Relaxed structures: Hf5NbN6

Biaxial strain was applied to Hf5NbN6 in the (001) plane. Positive strain is tensile. Indices refer to the conventional cell of the ordered crystal (C2/m). On the cubic axes of the simpler crystal in which Nb and Hf aren't told apart, (001) is of the type {331}. The atoms and the rest of the lattice relaxed, so that the only stress is the imposed one.

Hf5NbN6 (C2/m), -1.5% biaxial strain in the (001) plane, relaxed in PBE (VASP):
{"group": "C2/m", "cell": {"a": 13.723, "b": 3.147, "c": 6.451, "beta": 102.53}, "sites": [["Hf", "2c", 0, 0, 0.5], ["Hf", "4i", 0.1623, 0.5, 0.8369], ["Hf", "4i", 0.1643, 0.5, 0.3283], ["N", "4i", 0.001, 0.5, 0.2573], ["N", "4i", 0.1675, 0, 0.5842], ["N", "4i", 0.1707, 0, 0.0868], ["Nb", "2a", 0, 0, 0]]}

Hf5NbN6 (C2/m), -0.75% biaxial strain in the (001) plane, relaxed in PBE (VASP):
{"group": "C2/m", "cell": {"a": 13.827, "b": 3.171, "c": 6.42, "beta": 102.87}, "sites": [["Hf", "2c", 0, 0, 0.5], ["Hf", "4i", 0.1624, 0.5, 0.8364], ["Hf", "4i", 0.1638, 0.5, 0.3279], ["N", "4i", 0.0007, 0.5, 0.2571], ["N", "4i", 0.1676, 0, 0.5839], ["N", "4i", 0.1707, 0, 0.0864], ["Nb", "2a", 0, 0, 0]]}

Hf5NbN6 (C2/m), +0.75% biaxial strain in the (001) plane, relaxed in PBE (VASP):
{"group": "C2/m", "cell": {"a": 14.036, "b": 3.219, "c": 6.36, "beta": 103.49}, "sites": [["Hf", "2c", 0, 0, 0.5], ["Hf", "4i", 0.1624, 0.5, 0.8352], ["Hf", "4i", 0.1627, 0.5, 0.3273], ["N", "4i", 0.0001, 0.5, 0.2567], ["N", "4i", 0.1678, 0, 0.5834], ["N", "4i", 0.1709, 0, 0.0857], ["Nb", "2a", 0, 0, 0]]}

Hf5NbN6 (C2/m), +1.5% biaxial strain in the (001) plane, relaxed in PBE (VASP):
{"group": "C2/m", "cell": {"a": 14.14, "b": 3.243, "c": 6.333, "beta": 103.81}, "sites": [["Hf", "2c", 0, 0, 0.5], ["Hf", "4i", 0.1621, 0.5, 0.3269], ["Hf", "4i", 0.1624, 0.5, 0.8346], ["N", "4i", 0.0002, 0.5, 0.7436], ["N", "4i", 0.1678, 0, 0.5832], ["N", "4i", 0.1709, 0, 0.0854], ["Nb", "2a", 0, 0, 0]]}

Hf5NbN6 (C2/m), +1.5% biaxial strain in the (001) plane, other dimensions held, relaxed in PBE (VASP):
{"group": "C2/m", "cell": {"a": 14.14, "b": 3.243, "c": 6.395, "beta": 103.38}, "sites": [["Hf", "2c", 0, 0, 0.5], ["Hf", "4i", 0.162, 0.5, 0.8353], ["Hf", "4i", 0.1623, 0.5, 0.3269], ["N", "4i", 0.0001, 0.5, 0.2572], ["N", "4i", 0.1677, 0, 0.5834], ["N", "4i", 0.1712, 0, 0.086], ["Nb", "2a", 0, 0, 0]]}
